Computed properties of K2TiWN4 (I-4)

The starting structure is a calculated one from the Open Quantum Materials Database.

How was it computed?
r2SCAN: meta-GGA DFT (our DFT code), gave the structure
HSE06: hybrid DFT (our DFT code), relaxed for itself
PBEsol: plane-wave DFT (our DFT code), relaxed for itself

Computing times, on virtual CPUs of a shared AMD EPYC server
Method | k-points | One run
r2SCAN (our DFT code) | 7×7×7 | 59 s on 1 CPU
r2SCAN (VASP) | 7×7×7 | not given
PBEsol (our DFT code) | 7×7×7 | 38 s on 1 CPU
r2SCAN+SOC (our DFT code) | 7×7×7 | 2.3 min on 1 CPU
MS-PBEl (VASP) | 7×7×7 | not given
HSE06 (our DFT code) | 4×4×4 | 74 s on 1 CPU
PBEsol0+SOC (our DFT code) | 3×3×3 | 2.1 min on 2 CPUs
RPA@r2SCAN (VASP) | n/a | not given
PBEsol+DMFT (w2dynamics) | 8×8×8 | not given
One run is the wall time to compute the 8-atom cell from scratch, at fixed geometry with those k-points, plus any analysis of its bands, orbitals and charges, which differs between methods. Semilocal runs correct the energies, forces and stresses of HSE06 (our DFT code) and PBEsol0+SOC (our DFT code) for a coarse k-mesh, and a single run's time leaves them out. The RPA's time for a cell covers about twenty starts of its program, on the primitive cell and several k-meshes, which count as one run. DMFT's k-points and times are for primitive cells, which can have fewer atoms, and one run covers its bands and all the iterations of its loop.

Spin-orbit coupling is left out of the properties listed below, though the crystal holds W.

Where are the atoms?
The crystal is tetragonal (I-4). Its primitive cell in fractional coordinates:
a, b, c = 5.846, 5.846, 5.846 Å; α, β, γ = 121.09°, 121.09°, 88.13°
N 0.5201 0.8802 0.149
N 0.1198 0.2687 0.6398
N 0.7313 0.3711 0.851
N 0.6289 0.4799 0.3602
K 0 0 0
K 0.25 0.75 0.5
Ti 0.5 0.5 0
W 0.75 0.25 0.5

What is known of its stability?
At 0 K, PBEsol finds no imaginary vibration at the zone centre, though the machine-learned potential MACE-MPA-0 finds it unstable, with imaginary vibration in a supercell of 64 atoms (down to 79i cm⁻¹). The RPA's numerical error is about 5 meV per atom in a crystal with a clear gap and 15 in one without, or at times three times that, so it doesn't resolve smaller differences. In RPA@r2SCAN (VASP), at the r2SCAN geometry, this crystal's formation energy from the elements is −0.770 eV/atom.

What does the calculation predict?
Band gap (eV): r2SCAN gives 2.28, HSE06 gives 2.96, PBEsol gives 1.98
Formation energy (eV/atom): r2SCAN gives −0.988, HSE06 gives −0.826, PBEsol gives −0.862
Volume per atom (Å³): r2SCAN gives 17.36, HSE06 gives 17.43, PBEsol gives 17.16
Mean static permittivity: PBEsol gives 15.5
Bulk modulus (GPa): r2SCAN gives 62, HSE06 gives 60, PBEsol gives 59
Harmonic-mean electron mass (m_e): r2SCAN gives 0.746, PBEsol gives 0.739

In r2SCAN the gap is indirect; the valence edge is mainly N p; the conduction edge is mainly Ti d and W d. Dynamical mean-field theory (PBEsol+DMFT in w2dynamics; U = 4.6 eV and J = 0.57 eV on Ti d; a static U of 6 eV on N p) describes the paramagnet at 600 K. Such results depend on U and J, and a gap is typically 0.6 eV off. The paramagnet is an insulator, whose states are 3% Ti d just below the gap and 47% just above. It has a gap of about 2.8 eV and no large unscreened d moment.